Relaxed structures: Na3VO4

In Na3VO4, every V atom was replaced by P or Bi. Each began in the structure of Na3VO4, and the atoms and the lattice relaxed within its symmetry.

Na3VO4 (I-42m), relaxed in PBE (our DFT code):
{"group": "I-42m", "cell": {"a": 5.056, "c": 9.596}, "sites": [["Na", "2b", 0, 0, 0.5], ["Na", "4d", 0, 0.5, 0.25], ["O", "8i", 0.1981, 0.1981, 0.1036], ["V", "2a", 0, 0, 0]]}

Na3VO4 (I-42m), relaxed in LDA (SIESTA):
{"group": "I-42m", "cell": {"a": 4.916, "c": 9.372}, "sites": [["Na", "2b", 0, 0, 0.5], ["Na", "4d", 0, 0.5, 0.25], ["O", "8i", 0.202, 0.202, 0.1047], ["V", "2a", 0, 0, 0]]}

Na3PO4 (I-42m), relaxed in PBE (our DFT code):
{"group": "I-42m", "cell": {"a": 4.966, "c": 9.124}, "sites": [["Na", "2b", 0, 0, 0.5], ["Na", "4d", 0, 0.5, 0.25], ["O", "8i", 0.1825, 0.1825, 0.0987], ["P", "2a", 0, 0, 0]]}

Na3BiO4 (I-42m), relaxed in LDA (SIESTA):
{"group": "I-42m", "cell": {"a": 5.101, "c": 10.072}, "sites": [["Bi", "2a", 0, 0, 0], ["Na", "2b", 0, 0, 0.5], ["Na", "4d", 0, 0.5, 0.25], ["O", "8i", 0.2289, 0.2289, 0.1174]]}

Na3PO4 (I-42m), held on the lattice of Na3VO4, relaxed in PBE (our DFT code):
{"group": "I-42m", "cell": {"a": 5.056, "c": 9.596}, "sites": [["Na", "2b", 0, 0, 0.5], ["Na", "4d", 0, 0.5, 0.25], ["O", "8i", 0.1791, 0.1791, 0.0955], ["P", "2a", 0, 0, 0]]}

Na3PO4 (I-42m), held on the lattice of Na3VO4, relaxed in r2SCAN (our DFT code):
{"group": "I-42m", "cell": {"a": 4.989, "c": 9.463}, "sites": [["Na", "2b", 0, 0, 0.5], ["Na", "4d", 0, 0.5, 0.25], ["O", "8i", 0.1798, 0.1798, 0.0957], ["P", "2a", 0, 0, 0]]}

Na3PO4 (I-42m), held on the lattice of Na3VO4, relaxed in LDA (SIESTA):
{"group": "I-42m", "cell": {"a": 4.92, "c": 9.354}, "sites": [["Na", "2b", 0, 0, 0.5], ["Na", "4d", 0, 0.5, 0.25], ["O", "8i", 0.1835, 0.1835, 0.0973], ["P", "2a", 0, 0, 0]]}
